Relaxed structures: In2AlAs3

One point defect at a time was put into In2AlAs3: As-on-In antisite (site 2 of 2); In interstitial. The perfect cell has 36 atoms. Its lattice was held, and the atoms relaxed.

A neutral As-on-In antisite (site 2 of 2) in In2AlAs3 (P63mc), 36-atom cell, relaxed in r2SCAN:
{"group": "P31m", "cell": {"a": 7.28, "c": 20.804}, "sites": [["Al", "1a", 0, 0, 0.333], ["Al", "2b", "1/3", "2/3", 0.3344], ["Al", "3c", 0, 0.6673, 0.8315], ["As", "1a", 0, 0, 0.1267], ["As", "1a", 0, 0, 0.4514], ["As", "1a", 0, 0, 0.7968], ["As", "1a", 0, 0, 0.9959], ["As", "2b", "1/3", "2/3", 0.1253], ["As", "2b", "1/3", "2/3", 0.4523], ["As", "2b", "1/3", "2/3", 0.7976], ["As", "3c", 0, 0.6651, 0.2992], ["As", "3c", 0, 0.6664, 0.6243], ["As", "3c", 0, 0.6722, 0.9499], ["In", "1a", 0, 0, 0.6694], ["In", "2b", "1/3", "2/3", 0.6698], ["In", "2b", "1/3", "2/3", 0.9988], ["In", "3c", 0, 0.6672, 0.4976], ["In", "3c", 0, 0.6678, 0.1719]]}

A neutral As-on-In antisite (site 2 of 2) in In2AlAs3 (P63mc), 36-atom cell, relaxed in PBEsol:
{"group": "P31m", "cell": {"a": 7.262, "c": 20.723}, "sites": [["Al", "1a", 0, 0, 0.3326], ["Al", "2b", "1/3", "2/3", 0.334], ["Al", "3c", 0, 0.6675, 0.8313], ["As", "1a", 0, 0, 0.1255], ["As", "1a", 0, 0, 0.4515], ["As", "1a", 0, 0, 0.7968], ["As", "1a", 0, 0, 0.9962], ["As", "2b", "1/3", "2/3", 0.1255], ["As", "2b", "1/3", "2/3", 0.4524], ["As", "2b", "1/3", "2/3", 0.798], ["As", "3c", 0, 0.6653, 0.2991], ["As", "3c", 0, 0.6662, 0.6244], ["As", "3c", 0, 0.6725, 0.9502], ["In", "1a", 0, 0, 0.6694], ["In", "2b", "1/3", "2/3", 0.6701], ["In", "2b", "1/3", "2/3", 0.9989], ["In", "3c", 0, 0.6671, 0.4976], ["In", "3c", 0, 0.6682, 0.1718]]}

A neutral As-on-In antisite (site 2 of 2) in In2AlAs3 (P63mc), 36-atom cell, relaxed in r2SCAN+D3(BJ):
{"group": "P31m", "cell": {"a": 7.248, "c": 20.702}, "sites": [["Al", "1a", 0, 0, 0.3328], ["Al", "2b", "1/3", "2/3", 0.3343], ["Al", "3c", 0, 0.6673, 0.8314], ["As", "1a", 0, 0, 0.1266], ["As", "1a", 0, 0, 0.4513], ["As", "1a", 0, 0, 0.7969], ["As", "1a", 0, 0, 0.996], ["As", "2b", "1/3", "2/3", 0.1252], ["As", "2b", "1/3", "2/3", 0.4523], ["As", "2b", "1/3", "2/3", 0.7978], ["As", "3c", 0, 0.6651, 0.2993], ["As", "3c", 0, 0.6664, 0.6243], ["As", "3c", 0, 0.6722, 0.9499], ["In", "1a", 0, 0, 0.6695], ["In", "2b", "1/3", "2/3", 0.67], ["In", "2b", "1/3", "2/3", 0.9988], ["In", "3c", 0, 0.6672, 0.4976], ["In", "3c", 0, 0.6678, 0.1719]]}

A neutral In interstitial in In2AlAs3 (P63mc), 36-atom cell, relaxed in r2SCAN:
{"group": "P31m", "cell": {"a": 7.28, "c": 20.804}, "sites": [["Al", "3c", 0, 0.3244, 0.8379], ["Al", "3c", 0, 0.666, 0.3317], ["As", "3c", 0, 0.3051, 0.6211], ["As", "3c", 0, 0.3313, 0.9548], ["As", "3c", 0, 0.3328, 0.298], ["As", "3c", 0, 0.6528, 0.8001], ["As", "3c", 0, 0.6645, 0.4497], ["As", "3c", 0, 0.6659, 0.126], ["In", "1a", 0, 0, 0.7303], ["In", "3c", 0, 0.3309, 0.4941], ["In", "3c", 0, 0.3326, 0.171], ["In", "3c", 0, 0.6296, 0.6677], ["In", "3c", 0, 0.6656, 0.0003]]}

A neutral In interstitial in In2AlAs3 (P63mc), 36-atom cell, relaxed in PBEsol:
{"group": "P31m", "cell": {"a": 7.262, "c": 20.723}, "sites": [["Al", "3c", 0, 0.3227, 0.8372], ["Al", "3c", 0, 0.6657, 0.3315], ["As", "3c", 0, 0.2943, 0.6214], ["As", "3c", 0, 0.3316, 0.9547], ["As", "3c", 0, 0.3326, 0.2984], ["As", "3c", 0, 0.6523, 0.7997], ["As", "3c", 0, 0.6638, 0.4502], ["As", "3c", 0, 0.6657, 0.1262], ["In", "1a", 0, 0, 0.7277], ["In", "3c", 0, 0.3302, 0.4944], ["In", "3c", 0, 0.3325, 0.1712], ["In", "3c", 0, 0.6202, 0.668], ["In", "3c", 0, 0.666, 0.0003]]}

A neutral In interstitial in In2AlAs3 (P63mc), 36-atom cell, relaxed in r2SCAN+D3(BJ):
{"group": "P31m", "cell": {"a": 7.248, "c": 20.702}, "sites": [["Al", "3c", 0, 0.3234, 0.8376], ["Al", "3c", 0, 0.6659, 0.3316], ["As", "3c", 0, 0.3032, 0.6212], ["As", "3c", 0, 0.3312, 0.9546], ["As", "3c", 0, 0.3328, 0.2982], ["As", "3c", 0, 0.6519, 0.8001], ["As", "3c", 0, 0.6644, 0.4498], ["As", "3c", 0, 0.6659, 0.1259], ["In", "1a", 0, 0, 0.73], ["In", "3c", 0, 0.3309, 0.4943], ["In", "3c", 0, 0.3326, 0.1711], ["In", "3c", 0, 0.6277, 0.6679], ["In", "3c", 0, 0.6655, 0.0001]]}
